Relaxed structures: CoCu6Al3

The amount of Li in CoCu6Al3 was varied, by putting it in place of one Cu atom (site 5 of 6) in cells of 40 and 10 atoms. In each cell the atoms and the lattice relaxed.

CoCu6Al3 (P3m1), spin-polarized, relaxed in r2SCAN:
{"group": "P3m1", "cell": {"a": 2.66, "c": 20.365}, "sites": [["Al", "1a", 0, 0, 0.7536], ["Al", "1c", "2/3", "1/3", 0.053], ["Al", "1c", "2/3", "1/3", 0.6383], ["Co", "1a", 0, 0, 0.5459], ["Cu", "1a", 0, 0, 0.153], ["Cu", "1a", 0, 0, 0.3499], ["Cu", "1a", 0, 0, 0.9531], ["Cu", "1c", "2/3", "1/3", 0.2518], ["Cu", "1c", "2/3", "1/3", 0.4478], ["Cu", "1c", "2/3", "1/3", 0.8535]]}

CoCu6Al3 (P3m1), spin-polarized, relaxed in PBEsol:
{"group": "P3m1", "cell": {"a": 2.651, "c": 20.277}, "sites": [["Al", "1a", 0, 0, 0.7533], ["Al", "1c", "2/3", "1/3", 0.0533], ["Al", "1c", "2/3", "1/3", 0.6366], ["Co", "1a", 0, 0, 0.5454], ["Cu", "1a", 0, 0, 0.1536], ["Cu", "1a", 0, 0, 0.3504], ["Cu", "1a", 0, 0, 0.9531], ["Cu", "1c", "2/3", "1/3", 0.2524], ["Cu", "1c", "2/3", "1/3", 0.4483], ["Cu", "1c", "2/3", "1/3", 0.8536]]}

Li substituting for Cu (site 5 of 6) in CoCu6Al3 (P3m1), 4.17% Li, spin-polarized, relaxed in r2SCAN:
{"group": "P3m1", "cell": {"a": 5.322, "c": 20.408}, "sites": [["Al", "1a", 0, 0, 0.0529], ["Al", "1a", 0, 0, 0.6367], ["Al", "1c", "2/3", "1/3", 0.7555], ["Al", "3d", 0.1665, 0.333, 0.7519], ["Al", "3d", 0.5002, 0.0005, 0.0538], ["Al", "3d", 0.5004, 0.0008, 0.6378], ["Co", "1c", "2/3", "1/3", 0.5455], ["Co", "3d", 0.1672, 0.3343, 0.5451], ["Cu", "1a", 0, 0, 0.2519], ["Cu", "1a", 0, 0, 0.4476], ["Cu", "1c", "2/3", "1/3", 0.1535], ["Cu", "1c", "2/3", "1/3", 0.3496], ["Cu", "1c", "2/3", "1/3", 0.9519], ["Cu", "3d", 0.0002, 0.5001, 0.2519], ["Cu", "3d", 0.0038, 0.5019, 0.8532], ["Cu", "3d", 0.1664, 0.3329, 0.1534], ["Cu", "3d", 0.1666, 0.3332, 0.3497], ["Cu", "3d", 0.1693, 0.3386, 0.9544], ["Cu", "3d", 0.5003, 0.0006, 0.4474], ["Li", "1a", 0, 0, 0.8591]]}

Li substituting for Cu (site 5 of 6) in CoCu6Al3 (P3m1), 4.17% Li, spin-polarized, relaxed in PBEsol:
{"group": "P3m1", "cell": {"a": 5.305, "c": 20.319}, "sites": [["Al", "1a", 0, 0, 0.0532], ["Al", "1a", 0, 0, 0.6345], ["Al", "1c", "2/3", "1/3", 0.7554], ["Al", "3d", 0.1664, 0.3328, 0.7517], ["Al", "3d", 0.5003, 0.0005, 0.0539], ["Al", "3d", 0.5004, 0.0009, 0.6363], ["Co", "1c", "2/3", "1/3", 0.545], ["Co", "3d", 0.1686, 0.3372, 0.5447], ["Cu", "1a", 0, 0, 0.2524], ["Cu", "1a", 0, 0, 0.4485], ["Cu", "1c", "2/3", "1/3", 0.154], ["Cu", "1c", "2/3", "1/3", 0.3501], ["Cu", "1c", "2/3", "1/3", 0.9519], ["Cu", "3d", 0.0003, 0.5001, 0.2525], ["Cu", "3d", 0.0038, 0.5019, 0.8533], ["Cu", "3d", 0.1665, 0.3329, 0.3504], ["Cu", "3d", 0.1665, 0.333, 0.1539], ["Cu", "3d", 0.169, 0.338, 0.9543], ["Cu", "3d", 0.5004, 0.0008, 0.4478], ["Li", "1a", 0, 0, 0.8589]]}

Li substituting for Cu (site 5 of 6) in CoCu6Al3 (P3m1), 16.7% Li, spin-polarized, relaxed in r2SCAN:
10
Lattice="2.6695 0 0 -1.3348 2.3119 0 0 0 20.7516" pbc="T T T"
Al 1.335 0.771 1.211
Cu 0 0 3.253
Cu 1.335 0.771 5.261
Cu 0 0 7.253
Cu 1.335 0.771 9.246
Co 0 0 11.237
Al 1.335 0.771 13.117
Al 0 0 15.463
Li 1.335 0.771 17.799
Cu 0 0 19.919

Li substituting for Cu (site 5 of 6) in CoCu6Al3 (P3m1), 16.7% Li, spin-polarized, relaxed in PBEsol:
10
Lattice="2.6607 0 0 -1.3304 2.3043 0 0 0 20.641" pbc="T T T"
Al 1.33 0.768 1.205
Cu 0 0 3.244
Cu 1.33 0.768 5.244
Cu 0 0 7.229
Cu 1.33 0.768 9.211
Co 0 0 11.172
Al 1.33 0.768 13.018
Al 0 0 15.378
Li 1.33 0.768 17.698
Cu 0 0 19.806
